Relaxed structures: SbI3

Sheets with different numbers of (0001) layers were taken from layered SbI3, stacked as in the bulk. Each sheet stands free in vacuum, and its atoms and in-plane lattice relaxed.

A sheet of SbI3 (R-3), 1 layer, relaxed in PBE+D3(BJ) (GPAW):
8
Lattice="7.4052 0 0 -3.7026 6.4131 0 0 0 16.552" pbc="T T F"
I 2.452 0.029 6.486
I 6.154 2.109 6.486
I 2.502 4.275 6.486
Sb 0 0 8.276
Sb 3.703 2.138 8.276
I 4.954 0.029 10.066
I 1.251 2.109 10.066
I 4.903 4.275 10.066

A sheet of SbI3 (R-3), 1 layer, relaxed in LDA (CP2K):
8
Lattice="7.323 0 0 -3.6615 6.3419 0 0 0 16.552" pbc="T T F"
I 2.43 0.019 6.504
I 6.091 2.095 6.504
I 2.463 4.228 6.504
Sb 0 0 8.276
Sb 3.661 2.114 8.276
I 4.893 0.019 10.048
I 1.232 2.095 10.048
I 4.86 4.228 10.048

A sheet of SbI3 (R-3), 2 layers, relaxed in PBE+D3(BJ) (GPAW):
16
Lattice="7.3954 0 0 -3.6977 6.4046 0 0 0 23.376" pbc="T T F"
I 2.457 0.029 6.469
I 6.142 2.113 6.469
I 2.494 4.263 6.469
Sb 0 0 8.264
Sb 3.698 2.135 8.252
I 4.944 0.007 10.038
I 1.232 2.12 10.038
I 4.918 4.278 10.038
I -1.232 2.15 13.338
I 2.452 4.263 13.338
I -1.22 6.396 13.338
Sb 3.698 2.135 15.124
Sb 0 4.27 15.112
I 4.901 0.007 16.907
I 1.253 2.157 16.907
I 4.939 4.241 16.907

A sheet of SbI3 (R-3), 2 layers, relaxed in LDA (CP2K):
16
Lattice="7.334 0 0 -3.667 6.3514 0 0 0 23.376" pbc="T T F"
I 2.442 0.023 6.582
I 6.093 2.103 6.582
I 2.466 4.225 6.582
Sb 3.667 2.117 8.345
Sb 0 0 8.355
I 4.903 0.004 10.121
I 1.219 2.103 10.121
I 4.879 4.244 10.121
I -1.219 2.131 13.255
I 2.431 4.23 13.255
I -1.212 6.341 13.255
Sb 3.667 2.117 15.032
Sb 0 4.234 15.021
I 4.868 0.009 16.794
I 1.241 2.132 16.794
I 4.892 4.211 16.794

A sheet of SbI3 (R-3), 3 layers, relaxed in PBE+D3(BJ) (GPAW):
24
Lattice="7.3932 0 0 -3.6966 6.4027 0 0 0 30.2001" pbc="T T F"
I 2.456 0.028 6.464
I 6.141 2.113 6.464
I 2.492 4.262 6.464
Sb 3.697 2.134 8.247
Sb 0 0 8.258
I 4.942 0.007 10.033
I 1.231 2.12 10.033
I 4.917 4.276 10.033
I -1.223 2.15 13.323
I 2.446 4.268 13.323
I -1.223 6.387 13.323
Sb 3.697 2.134 15.11
Sb 0 4.268 15.09
I 4.92 0.016 16.877
I 1.25 2.134 16.877
I 4.92 4.253 16.877
I -1.22 2.126 20.167
I 2.465 4.283 20.167
I -1.245 6.396 20.167
Sb 0 0 21.942
Sb 0 4.268 21.953
I 1.204 2.141 23.736
I -2.444 4.289 23.736
I 1.24 6.375 23.736

A sheet of SbI3 (R-3), 3 layers, relaxed in LDA (CP2K):
24
Lattice="7.339 0 0 -3.6695 6.3558 0 0 0 30.2001" pbc="T T F"
I 2.443 0.023 6.662
I 6.097 2.104 6.662
I 2.468 4.229 6.662
Sb 0 0 8.434
Sb 3.67 2.119 8.424
I 4.908 0.007 10.201
I 1.222 2.102 10.201
I 4.879 4.247 10.201
I -1.211 2.135 13.331
I 2.426 4.239 13.331
I -1.215 6.337 13.331
Sb 3.67 2.119 15.11
Sb 0 4.237 15.09
I 4.884 0.019 16.869
I 1.244 2.116 16.869
I 4.88 4.221 16.869
I -1.21 2.109 20
I 2.448 4.254 20
I -1.238 6.349 20
Sb 0 0 21.766
Sb 0 4.237 21.777
I 1.201 2.127 23.538
I -2.428 4.252 23.538
I 1.227 6.332 23.538
